Relaxed structures: Y2Pd2Au

Films of Y2Pd2Au with (100) faces were cut to different thicknesses. Each has the bulk's composition, and bare surfaces. Indices refer to the conventional cell of the ordered crystal (P4/mbm). The in-plane lattice was held at the bulk's, and all atoms relaxed.

Y2Pd2Au (P4/mbm), relaxed in PBEsol (Quantum ESPRESSO):
{"group": "P4/mbm", "cell": {"a": 7.419, "c": 3.709}, "sites": [["Au", "2b", 0, 0, 0.5], ["Pd", "4h", 0.1294, 0.3706, 0.5], ["Y", "4g", 0.175, 0.675, 0]]}

The (100) surface of Y2Pd2Au (P4/mbm), 3.7 Å film, relaxed in r2SCAN (VASP):
5
Lattice="7.5147 0 0 0 3.7364 0 0 0 15.5972" pbc="T T F"
Pd 0.975 1.868 6.663
Y 6.04 0 6.972
Au 3.757 1.868 7.799
Y 1.475 0 8.625
Pd 6.54 1.868 8.934

The (100) surface of Y2Pd2Au (P4/mbm), 3.7 Å film, relaxed in PBEsol (Quantum ESPRESSO):
5
Lattice="7.4189 0 0 0 3.7086 0 0 0 15.5972" pbc="T T F"
Pd 1.005 1.854 6.784
Y 5.948 0 6.9
Au 3.709 1.854 7.799
Y 1.471 0 8.697
Pd 6.414 1.854 8.813

The (100) surface of Y2Pd2Au (P4/mbm), 7.4 Å film, relaxed in r2SCAN (VASP):
10
Lattice="7.5147 0 0 0 3.7364 0 0 0 19.3048" pbc="T T F"
Pd 0.746 1.868 6.555
Y 5.96 0 6.805
Au 3.91 1.868 7.96
Y 1.515 0 8.67
Pd 6.655 1.868 8.8
Pd 2.897 1.868 10.504
Y 5.273 0 10.634
Au 0.153 1.868 11.345
Y 2.203 0 12.5
Pd 4.503 1.868 12.75

The (100) surface of Y2Pd2Au (P4/mbm), 7.4 Å film, relaxed in PBEsol (Quantum ESPRESSO):
10
Lattice="7.4189 0 0 0 3.7086 0 0 0 19.3048" pbc="T T F"
Pd 0.854 1.854 6.665
Y 5.91 0 6.806
Au 3.808 1.854 7.957
Y 1.447 0 8.762
Pd 6.529 1.854 8.776
Y 5.156 0 10.543
Pd 2.819 1.854 10.528
Au 0.099 1.854 11.348
Y 2.2 0 12.498
Pd 4.564 1.854 12.64

The (100) surface of Y2Pd2Au (P4/mbm), 11.1 Å film, relaxed in r2SCAN (VASP):
15
Lattice="7.5147 0 0 0 3.7364 0 0 0 23.0124" pbc="T T F"
Pd 0.957 1.868 6.349
Y 6.304 0 6.794
Au 4.383 1.868 8.136
Y 1.97 0 8.419
Pd 7.212 1.868 8.82
Y 5.361 0 10.379
Pd 2.763 1.868 10.485
Au 0 1.868 11.506
Pd 4.751 1.868 12.528
Y 2.154 0 12.633
Pd 0.302 1.868 14.193
Y 5.544 0 14.594
Au 3.132 1.868 14.877
Y 1.211 0 16.218
Pd 6.558 1.868 16.663

The (100) surface of Y2Pd2Au (P4/mbm), 11.1 Å film, relaxed in PBEsol (Quantum ESPRESSO):
15
Lattice="7.4189 0 0 0 3.7086 0 0 0 23.0124" pbc="T T F"
Pd 0.974 1.854 6.433
Y 6.23 0 6.821
Au 4.302 1.854 8.148
Y 1.916 0 8.487
Pd 7.086 1.854 8.842
Y 5.276 0 10.376
Pd 2.719 1.854 10.504
Au 0 1.854 11.506
Pd 4.7 1.854 12.508
Y 2.143 0 12.636
Pd 0.333 1.854 14.17
Y 5.503 0 14.525
Au 3.117 1.854 14.865
Y 1.189 0 16.192
Pd 6.445 1.854 16.58

The (100) surface of Y2Pd2Au (P4/mbm), 14.8 Å film, relaxed in r2SCAN (VASP):
20
Lattice="7.5147 0 0 0 3.7364 0 0 0 26.72" pbc="T T F"
Pd 0.754 1.868 6.306
Y 6.17 0 6.842
Au 4.249 1.868 8.13
Y 1.876 0 8.256
Pd 7.156 1.868 8.946
Y 5.18 0 10.292
Pd 2.316 1.868 10.378
Au 7.204 1.868 11.739
Pd 4.374 1.868 12.343
Y 2.052 0 12.613
Y 5.81 0 14.106
Pd 0.617 1.868 14.377
Au 3.447 1.868 14.981
Pd 6.073 1.868 16.342
Y 1.423 0 16.428
Pd 3.398 1.868 17.774
Y 5.634 0 18.464
Au 0.492 1.868 18.59
Y 2.413 0 19.878
Pd 4.511 1.868 20.414

The (100) surface of Y2Pd2Au (P4/mbm), 14.8 Å film, relaxed in PBEsol (Quantum ESPRESSO):
20
Lattice="7.4189 0 0 0 3.7086 0 0 0 26.72" pbc="T T F"
Pd 0.758 1.854 6.403
Y 6.096 0 6.896
Au 4.193 1.854 8.183
Y 1.838 0 8.337
Pd 7.05 1.854 8.987
Y 5.111 0 10.326
Pd 2.293 1.854 10.415
Au 7.116 1.854 11.748
Pd 4.324 1.854 12.359
Y 2.025 0 12.622
Y 5.734 0 14.098
Pd 0.615 1.854 14.361
Au 3.406 1.854 14.972
Pd 6.003 1.854 16.305
Y 1.402 0 16.394
Pd 3.341 1.854 17.733
Y 5.547 0 18.383
Au 0.483 1.854 18.537
Y 2.386 0 19.824
Pd 4.468 1.854 20.317
